Relaxed structures: IrRhNiAl3

In IrRhNiAl3, every Ir atom was replaced by Co or Pt. Each began in the structure of IrRhNiAl3, and the atoms and the lattice relaxed within its symmetry.

IrRhNiAl3 (P3m1), relaxed in LAK (VASP):
{"group": "P3m1", "cell": {"a": 4.206, "c": 5.158}, "sites": [["Al", "1a", 0, 0, 0.4994], ["Al", "1b", "1/3", "2/3", 0.1636], ["Al", "1c", "2/3", "1/3", 0.8384], ["Ir", "1b", "1/3", "2/3", 0.6724], ["Ni", "1a", 0, 0, 0.9948], ["Rh", "1c", "2/3", "1/3", 0.3315]]}

IrRhNiAl3 (P3m1), relaxed in vdW-DF-C09 (SIESTA):
{"group": "P3m1", "cell": {"a": 4.195, "c": 5.148}, "sites": [["Al", "1a", 0, 0, 0.497], ["Al", "1b", "1/3", "2/3", 0.1627], ["Al", "1c", "2/3", "1/3", 0.8408], ["Ir", "1b", "1/3", "2/3", 0.6712], ["Ni", "1a", 0, 0, 0.995], ["Rh", "1c", "2/3", "1/3", 0.3334]]}

PtRhNiAl3 (P3m1), relaxed in LAK (VASP):
{"group": "P3m1", "cell": {"a": 4.233, "c": 5.216}, "sites": [["Al", "1a", 0, 0, 0.4939], ["Al", "1b", "1/3", "2/3", 0.1596], ["Al", "1c", "2/3", "1/3", 0.8433], ["Ni", "1a", 0, 0, 0.0077], ["Pt", "1b", "1/3", "2/3", 0.6672], ["Rh", "1c", "2/3", "1/3", 0.3283]]}

PtRhNiAl3 (P3m1), relaxed in vdW-DF-C09 (SIESTA):
{"group": "P3m1", "cell": {"a": 4.218, "c": 5.202}, "sites": [["Al", "1a", 0, 0, 0.4921], ["Al", "1b", "1/3", "2/3", 0.1597], ["Al", "1c", "2/3", "1/3", 0.8452], ["Ni", "1a", 0, 0, 0.0052], ["Pt", "1b", "1/3", "2/3", 0.6666], ["Rh", "1c", "2/3", "1/3", 0.3312]]}

CoRhNiAl3 (P3m1), held on the lattice of IrRhNiAl3, spin-polarized, relaxed in PBEsol (VASP):
{"group": "P3m1", "cell": {"a": 4.175, "c": 5.123}, "sites": [["Al", "1a", 0, 0, 0.5105], ["Al", "1b", "1/3", "2/3", 0.1596], ["Al", "1c", "2/3", "1/3", 0.8303], ["Co", "1b", "1/3", "2/3", 0.6672], ["Ni", "1a", 0, 0, 0.9996], ["Rh", "1c", "2/3", "1/3", 0.3327]]}
